Relaxed structures: Ru3Sn7

The amount of In in Ru3Sn7 was varied, by putting it in place of one Sn atom (4-fold site) in cells of 40 and 20 atoms. In each cell the atoms and the lattice relaxed.

Ru3Sn7 (Im-3m), relaxed in LDA (VASP):
{"group": "Im-3m", "cell": {"a": 9.287}, "sites": [["Ru", "12e", 0, 0, 0.3453], ["Sn", "12d", 0, 0.25, 0.5], ["Sn", "16f", 0.1609, 0.1609, 0.1609]]}

Ru3Sn7 (Im-3m), relaxed in r2SCAN+SOC (our DFT code):
{"group": "Im-3m", "cell": {"a": 9.397}, "sites": [["Ru", "12e", 0, 0, 0.345], ["Sn", "12d", 0, 0.25, 0.5], ["Sn", "16f", 0.1606, 0.1606, 0.1606]]}

Ru3Sn7 (Im-3m), relaxed in MS1 (VASP):
{"group": "Im-3m", "cell": {"a": 9.339}, "sites": [["Ru", "12e", 0, 0, 0.3452], ["Sn", "12d", 0, 0.25, 0.5], ["Sn", "16f", 0.1607, 0.1607, 0.1607]]}

Ru3Sn7 (Im-3m), relaxed in optB88-vdW (CP2K):
{"group": "Im-3m", "cell": {"a": 9.607}, "sites": [["Ru", "12e", 0, 0, 0.3455], ["Sn", "12d", 0, 0.25, 0.5], ["Sn", "16f", 0.1606, 0.1606, 0.1606]]}

In substituting for Sn (4-fold site) in Ru3Sn7 (Im-3m), 3.57% In, relaxed in r2SCAN (our DFT code) (doubtful: the k-mesh, or the interpolation on it, may be too coarse):
{"group": "P-4m2", "cell": {"a": 9.388, "c": 9.444}, "sites": [["In", "1c", 0.5, 0.5, 0.5], ["Ru", "2g", 0, 0.5, 0.5933], ["Ru", "2g", 0, 0.5, 0.9041], ["Ru", "4j", 0, 0.1557, 0.2503], ["Ru", "4k", 0.3475, 0.5, 0.2457], ["Sn", "1a", 0, 0, 0], ["Sn", "1b", 0.5, 0.5, 0], ["Sn", "1d", 0, 0, 0.5], ["Sn", "4j", 0, 0.2499, 0.7491], ["Sn", "4k", 0.2485, 0.5, 0.7486], ["Sn", "8l", 0.1604, 0.3396, 0.0887], ["Sn", "8l", 0.1615, 0.3401, 0.4085]]}

In substituting for Sn (4-fold site) in Ru3Sn7 (Im-3m), 3.57% In, relaxed in PBEsol (our DFT code) (doubtful: the k-mesh, or the interpolation on it, may be too coarse):
{"group": "P-4m2", "cell": {"a": 9.335, "c": 9.379}, "sites": [["In", "1c", 0.5, 0.5, 0.5], ["Ru", "2g", 0, 0.5, 0.5931], ["Ru", "2g", 0, 0.5, 0.9033], ["Ru", "4j", 0, 0.1551, 0.2504], ["Ru", "4k", 0.3471, 0.5, 0.2462], ["Sn", "1a", 0, 0, 0], ["Sn", "1b", 0.5, 0.5, 0], ["Sn", "1d", 0, 0, 0.5], ["Sn", "4j", 0, 0.2502, 0.749], ["Sn", "4k", 0.2492, 0.5, 0.7484], ["Sn", "8l", 0.1606, 0.3392, 0.0882], ["Sn", "8l", 0.1617, 0.3398, 0.4088]]}

In substituting for Sn (4-fold site) in Ru3Sn7 (Im-3m), 3.57% In, relaxed in LDA (VASP) (doubtful: the k-mesh, or the interpolation on it, may be too coarse):
{"group": "P-4m2", "cell": {"a": 9.278, "c": 9.324}, "sites": [["In", "1c", 0.5, 0.5, 0.5], ["Ru", "2g", 0, 0.5, 0.5925], ["Ru", "2g", 0, 0.5, 0.9031], ["Ru", "4j", 0, 0.1551, 0.2503], ["Ru", "4k", 0.3465, 0.5, 0.2463], ["Sn", "1a", 0, 0, 0], ["Sn", "1b", 0.5, 0.5, 0], ["Sn", "1d", 0, 0, 0.5], ["Sn", "4j", 0, 0.2504, 0.7492], ["Sn", "4k", 0.2494, 0.5, 0.748], ["Sn", "8l", 0.1606, 0.3392, 0.0879], ["Sn", "8l", 0.1617, 0.3397, 0.4088]]}

In substituting for Sn (4-fold site) in Ru3Sn7 (Im-3m), 3.57% In, relaxed in r2SCAN+SOC (our DFT code) (doubtful: the k-mesh, or the interpolation on it, may be too coarse):
{"group": "P-4m2", "cell": {"a": 9.384, "c": 9.444}, "sites": [["In", "1c", 0.5, 0.5, 0.5], ["Ru", "2g", 0, 0.5, 0.5929], ["Ru", "2g", 0, 0.5, 0.9037], ["Ru", "4j", 0, 0.1557, 0.2503], ["Ru", "4k", 0.3475, 0.5, 0.2457], ["Sn", "1a", 0, 0, 0], ["Sn", "1b", 0.5, 0.5, 0], ["Sn", "1d", 0, 0, 0.5], ["Sn", "4j", 0, 0.2499, 0.7492], ["Sn", "4k", 0.2484, 0.5, 0.7483], ["Sn", "8l", 0.1604, 0.3396, 0.0885], ["Sn", "8l", 0.1615, 0.3401, 0.4084]]}

In substituting for Sn (4-fold site) in Ru3Sn7 (Im-3m), 3.57% In, relaxed in optB88-vdW (CP2K) (doubtful: the k-mesh, or the interpolation on it, may be too coarse):
{"group": "P-4m2", "cell": {"a": 9.601, "c": 9.639}, "sites": [["In", "1c", 0.5, 0.5, 0.5], ["Ru", "2g", 0, 0.5, 0.5933], ["Ru", "2g", 0, 0.5, 0.9033], ["Ru", "4j", 0, 0.1548, 0.2503], ["Ru", "4k", 0.3493, 0.5, 0.2461], ["Sn", "1a", 0, 0, 0], ["Sn", "1b", 0.5, 0.5, 0], ["Sn", "1d", 0, 0, 0.5], ["Sn", "4j", 0, 0.2498, 0.7492], ["Sn", "4k", 0.2487, 0.5, 0.7477], ["Sn", "8l", 0.1605, 0.3396, 0.0885], ["Sn", "8l", 0.1616, 0.3401, 0.4086]]}

In substituting for Sn (4-fold site) in Ru3Sn7 (Im-3m), 7.14% In, relaxed in r2SCAN (our DFT code) (doubtful: the k-mesh, or the interpolation on it, may be too coarse):
{"group": "I-4m2", "cell": {"a": 9.362, "c": 9.476}, "sites": [["In", "2d", 0, 0.5, 0.75], ["Ru", "4e", 0, 0, 0.3443], ["Ru", "8i", 0, 0.3453, 0.0041], ["Sn", "2c", 0, 0.5, 0.25], ["Sn", "8i", 0, 0.2495, 0.5015], ["Sn", "16j", 0.1599, 0.1614, 0.8402]]}

In substituting for Sn (4-fold site) in Ru3Sn7 (Im-3m), 7.14% In, relaxed in PBEsol (our DFT code) (doubtful: the k-mesh, or the interpolation on it, may be too coarse):
{"group": "I-4m2", "cell": {"a": 9.31, "c": 9.413}, "sites": [["In", "2d", 0, 0.5, 0.75], ["Ru", "4e", 0, 0, 0.3447], ["Ru", "8i", 0, 0.3454, 0.0037], ["Sn", "2c", 0, 0.5, 0.25], ["Sn", "8i", 0, 0.2498, 0.5016], ["Sn", "16j", 0.1602, 0.1616, 0.8399]]}

In substituting for Sn (4-fold site) in Ru3Sn7 (Im-3m), 7.14% In, relaxed in LDA (VASP) (doubtful: the k-mesh, or the interpolation on it, may be too coarse):
{"group": "I-4m2", "cell": {"a": 9.254, "c": 9.354}, "sites": [["In", "2d", 0, 0.5, 0.75], ["Ru", "4e", 0, 0, 0.3447], ["Ru", "8i", 0, 0.3453, 0.0036], ["Sn", "2c", 0, 0.5, 0.25], ["Sn", "8i", 0, 0.2499, 0.5018], ["Sn", "16j", 0.1603, 0.1617, 0.8398]]}

In substituting for Sn (4-fold site) in Ru3Sn7 (Im-3m), 7.14% In, relaxed in r2SCAN+SOC (our DFT code) (doubtful: the k-mesh, or the interpolation on it, may be too coarse):
{"group": "I-4m2", "cell": {"a": 9.36, "c": 9.474}, "sites": [["In", "2d", 0, 0.5, 0.75], ["Ru", "4e", 0, 0, 0.3445], ["Ru", "8i", 0, 0.345, 0.004], ["Sn", "2c", 0, 0.5, 0.25], ["Sn", "8i", 0, 0.2498, 0.5016], ["Sn", "16j", 0.1599, 0.1614, 0.8401]]}

In substituting for Sn (4-fold site) in Ru3Sn7 (Im-3m), 7.14% In, relaxed in MS1 (VASP) (doubtful: the k-mesh, or the interpolation on it, may be too coarse):
{"group": "I-4m2", "cell": {"a": 9.308, "c": 9.421}, "sites": [["In", "2d", 0, 0.5, 0.75], ["Ru", "4e", 0, 0, 0.3444], ["Ru", "8i", 0, 0.3455, 0.0038], ["Sn", "2c", 0, 0.5, 0.25], ["Sn", "8i", 0, 0.2494, 0.5014], ["Sn", "16j", 0.16, 0.1616, 0.8403]]}

In substituting for Sn (4-fold site) in Ru3Sn7 (Im-3m), 7.14% In, relaxed in HSE06 (our DFT code):
{"group": "I-4m2", "cell": {"a": 9.301, "c": 9.448}, "sites": [["In", "2d", 0, 0.5, 0.75], ["Ru", "4e", 0, 0, 0.3447], ["Ru", "8i", 0, 0.345, 0.0046], ["Sn", "2c", 0, 0.5, 0.25], ["Sn", "8i", 0, 0.2495, 0.5012], ["Sn", "16j", 0.1599, 0.1617, 0.8406]]}

In substituting for Sn (4-fold site) in Ru3Sn7 (Im-3m), 7.14% In, relaxed in optB88-vdW (CP2K) (doubtful: the k-mesh, or the interpolation on it, may be too coarse):
{"group": "I-4m2", "cell": {"a": 9.571, "c": 9.671}, "sites": [["In", "2d", 0, 0.5, 0.75], ["Ru", "4e", 0, 0, 0.345], ["Ru", "8i", 0, 0.3464, 0.0037], ["Sn", "2c", 0, 0.5, 0.25], ["Sn", "8i", 0, 0.2498, 0.5026], ["Sn", "16j", 0.1601, 0.1615, 0.84]]}
